Relaxed structures: Ba2CaTaO6

In Ba2CaTaO6, every O atom was replaced by S or Se. Each began in the structure of Ba2CaTaO6, and the atoms and the lattice relaxed within its symmetry.

Ba2CaTaS6 (C2/m), unstable to distortion according to a learned potential, relaxed in PBEsol (VASP):
{"group": "C2/m", "cell": {"a": 12.164, "b": 6.624, "c": 7.481, "beta": 124.85}, "sites": [["Ba", "4i", 0.2411, 0, 0.7455], ["Ca", "2a", 0, 0, 0], ["S", "4i", 0.2327, 0.5, 0.8147], ["S", "8j", 0.0493, 0.2515, 0.3196], ["Ta", "2d", 0, 0.5, 0.5]]}

Ba2CaTaSe6 (C2/m), unstable to distortion according to a learned potential, relaxed in PBEsol (VASP):
{"group": "C2/m", "cell": {"a": 12.718, "b": 6.735, "c": 7.974, "beta": 125.0}, "sites": [["Ba", "4i", 0.2376, 0, 0.7496], ["Ca", "2a", 0, 0, 0], ["Se", "4i", 0.2335, 0.5, 0.8202], ["Se", "8j", 0.0551, 0.2468, 0.3261], ["Ta", "2d", 0, 0.5, 0.5]]}
